Crystal record: VNb2TiN4 (P3m1)

VNb2TiN4 was built from CrRu2MoN4 (P3m1; itself made from MoN by substitution) by replacing Cr by V, then replacing Mo by Ti, then replacing Ru by Nb.

Structure relaxed by r2SCAN in the program VASP. Also run on that structure: RPA@r2SCAN (VASP). Relaxed separately: PBEsol (GPAW) and the machine-learned potential MACE-MPA-0.

Computing times, on virtual CPUs of a shared Intel Xeon server
Method | k-points | One run
r2SCAN (VASP) | 14×14×3 | not given
r2SCAN (GPAW) | 14×14×3 | 4.8 min on 8 CPUs
PBEsol (GPAW) | 14×14×3 | 2 min on 6 CPUs
rSCAN (VASP) | 14×14×3 | not given
TM (VASP) | 14×14×3 | not given
RPA@r2SCAN (VASP) | n/a | not given
MACE-MPA-0 | n/a | under 1 s on 1 CPU
PBEsol+DMFT (w2dynamics) | 18×18×4 | not given
One run is the wall time to compute the 8-atom cell from scratch, at fixed geometry with those k-points, plus any analysis of its bands, orbitals and charges, which differs between methods. The RPA's time for a cell covers about twenty starts of its program, on the primitive cell and several k-meshes, which count as one run. DMFT's k-points and times are for primitive cells, which can have fewer atoms, and one run covers its bands and all the iterations of its loop.

The RPA's numerical error is about 5 meV per atom in a crystal with a clear gap and 15 in one without, or at times three times that, so it doesn't resolve smaller differences. The density of states is a broadened average over interpolated bands, and can be 20% or more from the value at the Fermi level itself. A review of the runs doubts the density of states, as the average over energy may be far from the value at the Fermi level itself, and can even change the other way.

{"space_group": "P3m1 (No. 156)", "abc_angstrom": [2.891, 2.891, 11.1], "angles": [90, 90, 120], "sites": [["N", "1b", 0.3333, 0.6667, 0.3574], ["N", "1c", 0.6667, 0.3333, 0.6283], ["N", "1c", 0.6667, 0.3333, 0.887], ["N", "1b", 0.3333, 0.6667, 0.1267], ["V", "1a", 0, 0, 0.2444], ["Ti", "1a", 0, 0, 0.007], ["Nb", "1a", 0, 0, 0.7561], ["Nb", "1a", 0, 0, 0.4931]]}

Method | Formation energy (eV/atom) | Volume per atom (Å³) | Bulk modulus (GPa) | Density of states at E_F (states/eV per atom)
r2SCAN | −1.349 | 10.04 | n/a | 0.48
PBEsol | −1.330 | 9.83 | n/a | 0.50
RPA@r2SCAN | −1.187 | n/a | n/a | n/a
MACE-MPA-0 | −1.123 | 10.11 | 333 | n/a

It has no band gap in r2SCAN, and the states at the Fermi level are mainly Ti d and Nb d. Dynamical mean-field theory (PBEsol+DMFT in w2dynamics; U = 3.1 eV and J = 0.48 eV on Nb d; U = 4.6 eV and J = 0.57 eV on Ti d; U = 5.8 eV and J = 0.64 eV on V d; a static U of 6 eV on N p) describes the paramagnet at 600 K. Such results depend on U and J, and some true Mott insulators stay metals. The paramagnet is a Fermi liquid. It has a mass enhancement of 1.2 and no large unscreened d moment.

At 0 K, MACE-MPA-0 finds no imaginary vibration in a supercell of 32 atoms.